Relaxed structures: MgTa4Rh5

One point defect at a time was put into MgTa4Rh5: Rh-on-Mg antisite; Ta vacancy (site 2 of 2). The perfect cell has 40 atoms. Its lattice was held, and the atoms relaxed.

MgTa4Rh5 (P4/mmm), relaxed in PBEsol:
{"group": "P4/mmm", "cell": {"a": 2.885, "c": 18.365}, "sites": [["Mg", "1a", 0, 0, 0], ["Rh", "1d", 0.5, 0.5, 0.5], ["Rh", "2h", 0.5, 0.5, 0.0978], ["Rh", "2h", 0.5, 0.5, 0.2955], ["Ta", "2g", 0, 0, 0.1928], ["Ta", "2g", 0, 0, 0.3976]]}

A neutral Rh-on-Mg antisite in MgTa4Rh5 (P4/mmm), 40-atom cell, relaxed in r2SCAN:
{"group": "I4/mmm", "cell": {"a": 5.814, "c": 36.679}, "sites": [["Mg", "2b", 0, 0, 0.5], ["Mg", "4c", 0, 0.5, 0], ["Rh", "2a", 0, 0, 0], ["Rh", "8f", 0.25, 0.25, 0.25], ["Rh", "16m", 0.2454, 0.2454, 0.0491], ["Rh", "16m", 0.2487, 0.2487, 0.3521], ["Ta", "4e", 0, 0, 0.0982], ["Ta", "4e", 0, 0, 0.1987], ["Ta", "4e", 0, 0, 0.3008], ["Ta", "4e", 0, 0, 0.4036], ["Ta", "8g", 0, 0.5, 0.0963], ["Ta", "8g", 0, 0.5, 0.199]]}

A neutral Rh-on-Mg antisite in MgTa4Rh5 (P4/mmm), 40-atom cell, relaxed in PBEsol:
{"group": "I4/mmm", "cell": {"a": 5.771, "c": 36.73}, "sites": [["Mg", "2b", 0, 0, 0.5], ["Mg", "4c", 0, 0.5, 0], ["Rh", "2a", 0, 0, 0], ["Rh", "8f", 0.25, 0.25, 0.25], ["Rh", "16m", 0.2449, 0.2449, 0.0492], ["Rh", "16m", 0.2486, 0.2486, 0.3518], ["Ta", "4e", 0, 0, 0.0985], ["Ta", "4e", 0, 0, 0.1988], ["Ta", "4e", 0, 0, 0.3007], ["Ta", "4e", 0, 0, 0.4032], ["Ta", "8g", 0, 0.5, 0.0966], ["Ta", "8g", 0, 0.5, 0.1991]]}

A neutral Ta vacancy (site 2 of 2) in MgTa4Rh5 (P4/mmm), 40-atom cell, relaxed in r2SCAN:
{"group": "I4mm", "cell": {"a": 5.814, "c": 36.679}, "sites": [["Mg", "2a", 0, 0, 0.0013], ["Mg", "2a", 0, 0, 0.5], ["Mg", "4b", 0, 0.5, 0.0006], ["Rh", "8c", 0.2409, 0.2409, 0.1525], ["Rh", "8c", 0.2429, 0.2429, 0.2456], ["Rh", "8c", 0.2469, 0.2469, 0.5513], ["Rh", "8c", 0.2488, 0.2488, 0.8506], ["Rh", "8c", 0.2498, 0.2498, 0.4502], ["Ta", "2a", 0, 0, 0.0967], ["Ta", "2a", 0, 0, 0.3003], ["Ta", "2a", 0, 0, 0.4018], ["Ta", "2a", 0, 0, 0.6035], ["Ta", "2a", 0, 0, 0.6986], ["Ta", "2a", 0, 0, 0.7958], ["Ta", "2a", 0, 0, 0.9031], ["Ta", "4b", 0, 0.5, 0.0985], ["Ta", "4b", 0, 0.5, 0.1991], ["Ta", "4b", 0, 0.5, 0.299], ["Ta", "4b", 0, 0.5, 0.4025]]}

A neutral Ta vacancy (site 2 of 2) in MgTa4Rh5 (P4/mmm), 40-atom cell, relaxed in PBEsol:
{"group": "I4mm", "cell": {"a": 5.771, "c": 36.73}, "sites": [["Mg", "2a", 0, 0, 0.0014], ["Mg", "2a", 0, 0, 0.4999], ["Mg", "4b", 0, 0.5, 0.0006], ["Rh", "8c", 0.2406, 0.2406, 0.1524], ["Rh", "8c", 0.2429, 0.2429, 0.246], ["Rh", "8c", 0.2464, 0.2464, 0.5517], ["Rh", "8c", 0.2488, 0.2488, 0.8502], ["Rh", "8c", 0.2499, 0.2499, 0.4499], ["Ta", "2a", 0, 0, 0.0969], ["Ta", "2a", 0, 0, 0.3002], ["Ta", "2a", 0, 0, 0.4015], ["Ta", "2a", 0, 0, 0.6038], ["Ta", "2a", 0, 0, 0.6988], ["Ta", "2a", 0, 0, 0.7958], ["Ta", "2a", 0, 0, 0.9025], ["Ta", "4b", 0, 0.5, 0.099], ["Ta", "4b", 0, 0.5, 0.1992], ["Ta", "4b", 0, 0.5, 0.2989], ["Ta", "4b", 0, 0.5, 0.402]]}
